Relaxed structures: PtGe2

Shear strain was applied to PtGe2 between [010] and [100]. The strain is the decrease of the right angle between them, in hundredths of a radian. Only the atoms relaxed in the strained cells.

PtGe2 (Pnnm), +1.5% shear strain between [010] and [100], relaxed in PBE (GPAW):
{"group": "P2/m", "cell": {"a": 5.83, "b": 2.991, "c": 6.267, "beta": 90.86}, "sites": [["Ge", "2m", 0.1682, 0, 0.3733], ["Ge", "2n", 0.3297, 0.5, 0.8713], ["Pt", "1a", 0, 0, 0], ["Pt", "1h", 0.5, 0.5, 0.5]]}

PtGe2 (Pnnm), +3% shear strain between [010] and [100], relaxed in PBE (GPAW):
{"group": "P2/m", "cell": {"a": 5.83, "b": 2.991, "c": 6.267, "beta": 91.72}, "sites": [["Ge", "2m", 0.1671, 0, 0.3745], ["Ge", "2n", 0.3287, 0.5, 0.8704], ["Pt", "1a", 0, 0, 0], ["Pt", "1h", 0.5, 0.5, 0.5]]}

PtGe2 (Pnnm), +4.5% shear strain between [010] and [100], relaxed in PBE (GPAW):
{"group": "P2/m", "cell": {"a": 5.831, "b": 2.991, "c": 6.268, "beta": 92.58}, "sites": [["Ge", "2m", 0.166, 0, 0.3757], ["Ge", "2n", 0.3275, 0.5, 0.8695], ["Pt", "1a", 0, 0, 0], ["Pt", "1h", 0.5, 0.5, 0.5]]}
